Computed properties of Ag3CuCl4 (R-3m)

The starting structure is that of AgCl (Fm-3m), with 1/4 of the Ag replaced by Cu in one ordered arrangement.

We optimised the atoms and lattice with plane-wave PBE, keeping the symmetry. We then ran the hybrid HSEsol on the result. For comparison we relaxed it with the machine-learned potential PET-OMAD-S.

Computing times, on virtual CPUs of a shared Intel Xeon (Granite Rapids) server
Method | k-points | One run
PBE | 8×8×8 | 2.5 min on 1 CPU
r2SCAN | 8×8×8 | 95 s on 1 CPU
HSEsol | 4×4×4 | 2.6 min on 2 CPUs
PET-OMAD-S | n/a | under 1 s on 1 CPU
One run is the wall time to compute the 8-atom cell from scratch, at fixed geometry with those k-points, plus any analysis of its bands, orbitals and charges, which differs between methods.

A machine-learned potential finds that this structure, once disturbed, distorts and gains at least 50 meV per atom.

The crystal is trigonal (R-3m). Its primitive cell in POSCAR format:
Ag3CuCl4
1.0
-3.8373 0 0
1.9186 -3.3232 0
1.9186 1.1077 12.9829
Cl Cu Ag
4 1 3
Direct
0.7364 0.3682 0.1046
0.2461 0.123 0.3691
0.7539 0.877 0.6309
0.2636 0.6318 0.8954
0 0 0
0.4923 0.7461 0.2384
0 0.5 0.5
0.5077 0.2539 0.7616

Cu has 6 Cl at 2.60 Å; Ag has 6 Cl at 2.79 to 2.82 Å.

Property | PBE | HSEsol | PET-OMAD-S
Band gap (eV) | 0.02 | 1.63 | n/a
Formation energy (eV/atom) | −0.390 | n/a | −0.373
Volume per atom (Å³) | 20.69 | n/a | 18.91
Highest TO phonon at Γ (cm⁻¹) | 193 | n/a | 215

The PBE gap is so narrow that the bands may be crossed or inverted.

At 0 K, PBE finds it unstable, with imaginary vibration at the zone centre (down to 65i cm⁻¹).